Relaxed structures: TaTi7Si8

In TaTi7Si8, one Ti atom in 14 (site 5 of 5) was replaced by Mg or Nb. All runs used one cell of 32 atoms, in which the atoms and the lattice relaxed.

Mg substituting for Ti (site 5 of 5) in TaTi7Si8 (Pmmm), 1 in 14, relaxed in PBEsol (VASP):
{"group": "Cmmm", "cell": {"a": 7.222, "b": 16.804, "c": 7.586}, "sites": [["Mg", "2b", 0, 0.5, 0], ["Si", "8m", 0.25, 0.25, 0.2458], ["Si", "8n", 0, 0.1231, 0.2492], ["Si", "8n", 0, 0.3735, 0.2506], ["Si", "8o", 0.2449, 0, 0.2538], ["Ta", "4j", 0, 0.2492, 0.5], ["Ti", "2a", 0, 0, 0], ["Ti", "2c", 0, 0.5, 0.5], ["Ti", "2d", 0, 0, 0.5], ["Ti", "4i", 0, 0.2505, 0], ["Ti", "8p", 0.2488, 0.1237, 0], ["Ti", "8q", 0.2489, 0.3774, 0.5]]}

Nb substituting for Ti (site 5 of 5) in TaTi7Si8 (Pmmm), 1 in 14, relaxed in PBEsol (VASP):
{"group": "Cmmm", "cell": {"a": 7.133, "b": 17.031, "c": 7.578}, "sites": [["Nb", "2b", 0, 0.5, 0], ["Si", "8m", 0.25, 0.25, 0.2456], ["Si", "8n", 0, 0.1232, 0.2492], ["Si", "8n", 0, 0.3748, 0.2505], ["Si", "8o", 0.2477, 0, 0.2521], ["Ta", "4j", 0, 0.2498, 0.5], ["Ti", "2a", 0, 0, 0], ["Ti", "2c", 0, 0.5, 0.5], ["Ti", "2d", 0, 0, 0.5], ["Ti", "4i", 0, 0.2499, 0], ["Ti", "8p", 0.2499, 0.375, 0], ["Ti", "8q", 0.2496, 0.1242, 0.5]]}
